Relaxed structures: HfInSe2

Films of HfInSe2 with (11-20) faces were cut to different thicknesses. Each has the bulk's composition, and bare surfaces. Indices refer to the conventional cell of the ordered crystal (R3m). The in-plane lattice was held at the bulk's, and all atoms relaxed.

HfInSe2 (R3m), relaxed in LDA (SIESTA):
{"group": "R3m", "cell": {"a": 3.61, "c": 25.229}, "sites": [["Hf", "3a", 0, 0, 0.1636], ["In", "3a", 0, 0, 0.9992], ["Se", "3a", 0, 0, 0.5615], ["Se", "3a", 0, 0, 0.7655]]}

The (11-20) surface of HfInSe2 (R3m), 3.6 Å film, relaxed in PBEsol (VASP):
8
Lattice="8.7092 0 0 -1.5037 6.085 0 0 0 14.8095" pbc="T T F"
Se 2.776 0.38 6.049
Se 4.929 4.209 6.056
In -0.495 2.306 7.284
Hf 3.85 2.294 7.381
Hf 3.098 5.337 7.429
In -1.247 5.348 7.525
Se 5.681 1.166 8.753
Se 2.024 3.423 8.761

The (11-20) surface of HfInSe2 (R3m), 3.6 Å film, relaxed in LDA (SIESTA):
8
Lattice="8.6658 -0.0052 0 -1.4999 6.0696 0 0 0 14.8095" pbc="T T F"
Se 2.76 0.372 6.072
Se 4.904 4.204 6.071
In -0.499 2.294 7.272
Hf 3.833 2.288 7.375
Hf 3.083 5.323 7.435
In -1.249 5.328 7.537
Se 5.654 1.17 8.739
Se 2.01 3.407 8.737

The (11-20) surface of HfInSe2 (R3m), 5.4 Å film, relaxed in PBEsol (VASP):
12
Lattice="8.7092 0 0 -1.5037 6.085 0 0 0 16.619" pbc="T T F"
Se 4.739 4.279 6.177
Se 1.613 5.745 6.234
In 7.42 3.41 6.525
Hf 3.875 2.001 6.918
Se 6.009 1.303 8.309
Se 1.766 2.759 8.309
Hf 3.241 5.014 8.309
In -0.224 5.878 8.309
Hf 3.875 2.001 9.701
In 7.42 3.41 10.094
Se 4.739 4.279 10.442
Se 1.613 5.745 10.385

The (11-20) surface of HfInSe2 (R3m), 5.4 Å film, relaxed in LDA (SIESTA):
12
Lattice="8.6658 -0.0052 0 -1.4999 6.0696 0 0 0 16.619" pbc="T T F"
Se 4.717 4.259 6.195
Se 1.584 5.726 6.268
In 7.413 3.416 6.546
Hf 3.864 1.99 6.934
Se 5.999 1.275 8.309
Se 1.746 2.737 8.309
Hf 3.225 4.986 8.309
In -0.3 5.892 8.309
Hf 3.864 1.99 9.685
In 7.413 3.416 10.073
Se 4.717 4.259 10.424
Se 1.584 5.726 10.35

The (11-20) surface of HfInSe2 (R3m), 7.2 Å film, relaxed in PBEsol (VASP):
16
Lattice="8.7092 0 0 -1.5037 6.085 0 0 0 18.4284" pbc="T T F"
Se 4.815 4.135 6.169
Se 1.577 5.78 6.169
Hf 3.949 1.915 7.005
In 0.448 0.457 7.213
In 7.442 3.392 7.231
Hf 3.196 4.957 8.203
Se 5.914 1.246 8.479
Se 1.983 2.584 8.479
Se 5.162 4.288 9.949
Se 1.231 5.626 9.949
Hf 3.948 1.914 10.226
In 8.194 0.349 11.198
In -0.304 3.499 11.215
Hf 3.197 4.957 11.423
Se 5.567 1.092 12.259
Se 2.329 2.737 12.259

The (11-20) surface of HfInSe2 (R3m), 7.2 Å film, relaxed in LDA (SIESTA):
16
Lattice="8.6658 -0.0052 0 -1.4999 6.0696 0 0 0 18.4284" pbc="T T F"
Se 4.814 4.13 6.215
Se 1.538 5.761 6.215
Hf 3.926 1.911 7.003
In 0.355 0.423 7.31
In 7.501 3.389 7.303
Hf 3.176 4.946 8.192
Se 5.874 1.241 8.472
Se 1.978 2.581 8.472
Se 5.124 4.276 9.956
Se 1.228 5.615 9.956
Hf 3.926 1.911 10.236
In 8.251 0.354 11.125
In -0.395 3.458 11.118
Hf 3.176 4.945 11.425
Se 5.564 1.095 12.214
Se 2.288 2.726 12.213
